Computed properties of Zr3Se4Te2 (P-3m1)

This crystal was built from Hf3Se4Te2 (P-3m1; itself made from HfSe2 by substitution) by replacing Hf by Zr.

Structure relaxed by PBE+D3(BJ) in the program GPAW.

Computing times, on virtual CPUs of a shared server
Method | k-points | One run
PBE+D3(BJ) (GPAW) | 11×11×2 | 3.8 min on 2 CPUs
LAK (VASP) | 11×11×2 | not given
One run is the wall time to compute the 9-atom cell from scratch, at fixed geometry with those k-points, plus any analysis of its bands, orbitals and charges, which differs between methods.

The density of states is a broadened average over interpolated bands, and can be 20% or more from the value at the Fermi level itself.

The crystal is trigonal (P-3m1). Its primitive cell in extended XYZ format, in Å:
9
Lattice="1.88 -3.2563 0 1.88 3.2563 0 0 0 18.6439" pbc="T T T"
Se 1.88 1.085 4.736
Se 1.88 1.085 10.732
Se 1.88 -1.085 7.912
Se 1.88 -1.085 13.908
Te 1.88 -1.085 1.874
Te 1.88 1.085 16.77
Zr 0 0 0
Zr 0 0 6.331
Zr 0 0 12.313

Property | PBE+D3(BJ)
Formation energy (eV/atom) | −1.194
Volume per atom (Å³) | 25.36
Density of states at E_F (states/eV per atom) | 0.24

It has no band gap in PBE+D3(BJ), and the states at the Fermi level are mainly Zr d and Te p.